Crystal record: Rh8Fe (I4/mmm)

Rh8Fe was built from Rh8Ni (I4/mmm) by replacing Ni by Fe.

How was it computed?
The geometry is from PBEsol (VASP, 500 eV cutoff) under symmetry constraints. Values from the machine-learned potential SevenNet-l3i5 follow a separate relaxation.

Computing times, on virtual CPUs of a shared AMD EPYC server
Method | k-points | One run
PBEsol (VASP) | 9×9×9 | 3.9 min on 16 CPUs
r2SCAN (VASP) | 9×9×9 | 21 min on 16 CPUs
r2SCAN-L (VASP) | 9×9×9 | 6.1 min on 16 CPUs
SevenNet-l3i5 | n/a | 1 s on 1 CPU
One run is the wall time to compute the 9-atom cell from scratch, at fixed geometry with those k-points, plus any analysis of its bands, orbitals and charges, which differs between methods.

The density of states is a broadened average over interpolated bands, and can be 20% or more from the value at the Fermi level itself. The spins were started parallel, and another order may lie lower.

Where are the atoms?
Tetragonal, I4/mmm (No. 139), with a = 7.975 Å, c = 3.757 Å
Fe 2a (0, 0, 0)
Rh 8h (0.336, 0.336, 0), 8i (0, 0.332, 0)

What does the calculation predict?
Property | Method and value
Formation energy (eV/atom) | PBEsol gives −0.007, SevenNet-l3i5 gives −0.006
Spin moment per atom (μB) | PBEsol gives 0.18
Volume per atom (Å³) | PBEsol gives 13.28, SevenNet-l3i5 gives 13.92
Bulk modulus (GPa) | SevenNet-l3i5 gives 256
Density of states at E_F (states/eV per atom) | PBEsol gives 1.25

It has no band gap in PBEsol, and the states at the Fermi level are mainly Rh d.

What is known of its stability?
At 0 K, SevenNet-l3i5 finds no imaginary vibration in a supercell of 72 atoms.